Monoclinic CdHgZn2Te2Se2 from first principles

CdHgZn2Te2Se2 was modelled from CdHgZn2Se4 (P-42m; itself made from CdZn3Se4 by substitution) by replacing 50% of the Se by Te in an ordered pattern.

How was it computed?
Our DFT code relaxed the cell in HSE06, with our DFT code's soft PAW datasets, plane waves to 420 eV, Gaussian smearing of 0.02 eV. A copy was also relaxed with r2SCAN (our DFT code).

Computing times, on virtual CPUs of a shared AMD EPYC server
Method | k-points | One run
HSE06 (our DFT code) | 4×4×4 | 2.1 min on 2 CPUs
r2SCAN (our DFT code) | 4×4×4 | 76 s on 1 CPU
r2SCAN+D3(BJ)+SOC (our DFT code) | 4×4×4 | 76 s on 2 CPUs
PBE0 (our DFT code) | 3×3×3 | 1.7 min on 1 CPU
One run is the wall time to compute the 8-atom cell from scratch, at fixed geometry with those k-points, plus any analysis of its bands, orbitals and charges, which differs between methods. Semilocal runs correct the energies, forces and stresses of PBE0 (our DFT code) for a coarse k-mesh, and a single run's time leaves them out.

Spin-orbit coupling is left out of the properties listed below, though the crystal holds Hg and Te.

Where are the atoms?
{"space_group": "P2 (No. 3)", "abc_angstrom": [6.127, 6.104, 6.199], "angles": [90, 90.1, 90], "sites": [["Zn", "1d", 0.5, 0.981, 0.5], ["Zn", "1b", 0, 0.529, 0.5], ["Te", "2e", 0.2454, 0.2507, 0.2738], ["Se", "2e", 0.2518, 0.7522, 0.7297], ["Cd", "1a", 0, 0.9827, 0], ["Hg", "1c", 0.5, 0.5017, 0]]}

What does the calculation predict?
Property | Method and value
Band gap (eV) | HSE06 gives 1.10, r2SCAN gives 0.68
Formation energy (eV/atom) | HSE06 gives −0.589, r2SCAN gives −0.544
Volume per atom (Å³) | HSE06 gives 28.98, r2SCAN gives 28.73
Harmonic-mean electron mass (m_e) | r2SCAN gives 0.071

In HSE06 the gap is direct. All-electron LDA in the program FLEUR disagrees on the band gap, giving 0.02 eV. PBE0 typically makes a semiconductor's gap 0.5 eV too wide. The hybrid PBE0 in our DFT code disagrees on the band gap, giving 1.71 eV.

What is known of its stability?
At 0 K, HSE06 finds no imaginary vibration at the zone centre, though the machine-learned potential MACE-MPA-0+D3(BJ) finds a vibration that is very soft or unstable. Its HSE06 energy of mixing from CdHgZn2Se4 and CdHgZn2Te4 in the P-42m structure is +17 meV/atom.